Magnetic moments of Eu3Pd7C2 (R-3m)

The starting structure is that of Eu3Pt7B2 (R-3m), with B replaced by C, and Pt replaced by Pd.

VASP relaxed the atoms and the lattice in PBE+U, with PBE PAW potentials (C, Pd, Eu), a 520 eV cutoff, Gaussian smearing of 0.1 eV, U = 6 eV on Eu f and 5×5×5 k-points along the computed cell's own vectors. The spins are collinear and spin–orbit coupling is left out, so no moment has an orbital part. An atom's moment is the part within a sphere round it, so the atoms' moments needn't add up to the cell's. In a test, a search of spin orders like the one below ended with antiparallel spins for three in four known antiferromagnets, and with parallel ones for seven in eight ferromagnets.

Computing times, on virtual CPUs of a shared server
Method | k-points | Work | Runs | Total CPU time
PBE+U (VASP) | 5×5×5 | 1 cell of 12 atoms, relaxed | 7 | 64 h
A total includes any relaxation, mostly from another method's geometry, and further runs for band edges, spin states, other properties or references, whose cells and meshes can differ.

The PBE+U formation energy is against the pure elements, each relaxed by the same method, and has no fitted corrections. In a test on known compounds, such values lay typically 0.05 eV per atom from measured enthalpies, and over 0.18 in one case of ten. It doesn't show whether the crystal is stable against other compounds.

The crystal is trigonal (R-3m). Its 12-atom cell in fractional coordinates:
a, b, c = 5.666, 5.666, 8.288 Å; α, β, γ = 109.99°, 109.99°, 60°
C 0.3318 0.3318 0.9955
C 0.6682 0.6682 0.0045
Pd 0.5607 0.0618 0.1831
Pd 0.0618 0.5607 0.1831
Pd 0.5607 0.5607 0.1831
Pd 0.4393 0.9382 0.8169
Pd 0.9382 0.4393 0.8169
Pd 0.4393 0.4393 0.8169
Pd 0.5 0.5 0.5
Eu 0.1452 0.1452 0.4357
Eu 0.8548 0.8548 0.5643
Eu 0 0 0

Spin moments in μB, in the same order of atoms:
PBE+U: −0.01 −0.01 −0.03 −0.03 −0.03 −0.03 −0.03 −0.03 −0.05 6.76 6.76 6.75

Property | Method and value
Net spin moment of the 12-atom cell | PBE+U gives 21.20 μB
Formation energy | PBE+U gives −0.253 eV/atom
Volume | PBE+U gives 17.64 Å³ per atom

In PBE+U the state given has parallel spins, and no gap or one of under 0.1 eV. Its spins started with sizes of 7 μB on Eu. The crystal was first relaxed from a start with parallel spins, and two other patterns of signs were then tried at that geometry. The first state is the one given. The nearest other had antiparallel spins that cancel, and lay 5 meV per atom of Eu above it. So small a difference leaves the true order open. The relaxation kept the symmetry of the atoms and their starting spins. Any distortions of under 0.02 Å were then averaged out.